Relaxed structures: YVO4

The amount of Ca in YVO4 was varied, by putting it in place of one Y atom in cells of 48 and 24 atoms. In each cell the atoms and the lattice relaxed.

Ca substituting for Y in YVO4 (Cmcm), 12.5% Ca, relaxed in r2SCAN:
{"group": "C2/m", "cell": {"a": 14.408, "b": 11.529, "c": 11.265, "beta": 129.7}, "sites": [["Ca", "2b", 0, 0.5, 0], ["O", "4i", 0.0911, 0.5, 0.7424], ["O", "4i", 0.0936, 0, 0.7477], ["O", "4i", 0.0989, 0, 0.255], ["O", "4i", 0.1034, 0.5, 0.2639], ["O", "8j", 0.1113, 0.1273, 0.4735], ["O", "8j", 0.1146, 0.3718, 0.479], ["O", "8j", 0.1375, 0.1221, 0.0262], ["O", "8j", 0.1421, 0.3742, 0.0243], ["O", "8j", 0.1526, 0.2527, 0.2456], ["O", "8j", 0.1552, 0.2519, 0.7538], ["V", "4i", 0.0563, 0, 0.3626], ["V", "4i", 0.0598, 0.5, 0.3681], ["V", "8j", 0.1942, 0.2503, 0.1364], ["Y", "2a", 0, 0, 0], ["Y", "4f", 0.25, 0.25, 0.5], ["Y", "4h", 0, 0.2508, 0.5], ["Y", "4i", 0.2472, 0.5, 0.9957]]}

Ca substituting for Y in YVO4 (Cmcm), 12.5% Ca, relaxed in PBEsol:
{"group": "C2/m", "cell": {"a": 14.327, "b": 11.473, "c": 11.247, "beta": 129.49}, "sites": [["Ca", "2b", 0, 0.5, 0], ["O", "4i", 0.0924, 0.5, 0.7441], ["O", "4i", 0.0947, 0, 0.7496], ["O", "4i", 0.0986, 0, 0.2533], ["O", "4i", 0.1026, 0.5, 0.262], ["O", "8j", 0.1109, 0.1277, 0.4725], ["O", "8j", 0.1141, 0.3714, 0.4781], ["O", "8j", 0.1379, 0.1218, 0.0271], ["O", "8j", 0.1429, 0.3747, 0.0257], ["O", "8j", 0.1533, 0.2529, 0.2475], ["O", "8j", 0.1538, 0.2521, 0.7521], ["V", "4i", 0.0557, 0, 0.3612], ["V", "4i", 0.0591, 0.5, 0.3668], ["V", "8j", 0.1951, 0.2502, 0.1379], ["Y", "2a", 0, 0, 0], ["Y", "4f", 0.25, 0.25, 0.5], ["Y", "4h", 0, 0.2507, 0.5], ["Y", "4i", 0.2472, 0.5, 0.9956]]}

Ca substituting for Y in YVO4 (Cmcm), 12.5% Ca, relaxed in HSE06:
{"group": "C2/m", "cell": {"a": 14.409, "b": 11.494, "c": 11.324, "beta": 129.42}, "sites": [["Ca", "2b", 0, 0.5, 0], ["O", "4i", 0.0911, 0.5, 0.7468], ["O", "4i", 0.0935, 0, 0.75], ["O", "4i", 0.0957, 0, 0.2518], ["O", "4i", 0.1015, 0.5, 0.2619], ["O", "8j", 0.1092, 0.127, 0.469], ["O", "8j", 0.1121, 0.372, 0.4742], ["O", "8j", 0.1397, 0.1222, 0.0307], ["O", "8j", 0.1455, 0.3737, 0.0298], ["O", "8j", 0.1548, 0.2525, 0.7507], ["O", "8j", 0.1559, 0.2528, 0.2487], ["V", "4i", 0.0546, 0, 0.3592], ["V", "4i", 0.0581, 0.5, 0.3642], ["V", "8j", 0.1966, 0.25, 0.1404], ["Y", "2a", 0, 0, 0], ["Y", "4f", 0.25, 0.25, 0.5], ["Y", "4h", 0, 0.2508, 0.5], ["Y", "4i", 0.2477, 0.5, 0.9965]]}

Ca substituting for Y in YVO4 (Cmcm), 25% Ca, relaxed in r2SCAN:
{"group": "C2/m", "cell": {"a": 16.872, "b": 5.749, "c": 8.701, "beta": 120.85}, "sites": [["Ca", "2d", 0, 0.5, 0.5], ["O", "4i", 0.0276, 0.5, 0.2645], ["O", "4i", 0.03, 0, 0.776], ["O", "4i", 0.2182, 0.5, 0.4637], ["O", "4i", 0.2218, 0, 0.9707], ["O", "8j", 0.1249, 0.2436, 0.1487], ["O", "8j", 0.1297, 0.2496, 0.6559], ["V", "4i", 0.1237, 0.5, 0.2578], ["V", "4i", 0.1271, 0, 0.7652], ["Y", "2a", 0, 0, 0], ["Y", "4i", 0.2493, 0.5, 0.7469]]}

Ca substituting for Y in YVO4 (Cmcm), 25% Ca, relaxed in PBEsol:
{"group": "C2/m", "cell": {"a": 16.814, "b": 5.718, "c": 8.713, "beta": 120.99}, "sites": [["Ca", "2a", 0, 0, 0], ["O", "4i", 0.0274, 0, 0.7663], ["O", "4i", 0.0299, 0.5, 0.2779], ["O", "4i", 0.2186, 0, 0.9657], ["O", "4i", 0.2223, 0.5, 0.4731], ["O", "8j", 0.1248, 0.2572, 0.6495], ["O", "8j", 0.1299, 0.2495, 0.1573], ["V", "4i", 0.1237, 0, 0.7592], ["V", "4i", 0.1273, 0.5, 0.2672], ["Y", "2d", 0, 0.5, 0.5], ["Y", "4i", 0.2494, 0, 0.2469]]}

Ca substituting for Y in YVO4 (Cmcm), 25% Ca, relaxed in HSE06:
{"group": "C2/m", "cell": {"a": 16.938, "b": 5.726, "c": 8.786, "beta": 120.96}, "sites": [["Ca", "2a", 0, 0, 0], ["O", "4i", 0.029, 0, 0.7691], ["O", "4i", 0.0322, 0.5, 0.2812], ["O", "4i", 0.2162, 0, 0.9644], ["O", "4i", 0.2207, 0.5, 0.474], ["O", "8j", 0.1244, 0.256, 0.6528], ["O", "8j", 0.131, 0.2512, 0.1625], ["V", "4i", 0.1232, 0, 0.7612], ["V", "4i", 0.1282, 0.5, 0.2711], ["Y", "2d", 0, 0.5, 0.5], ["Y", "4i", 0.2496, 0.5, 0.7541]]}
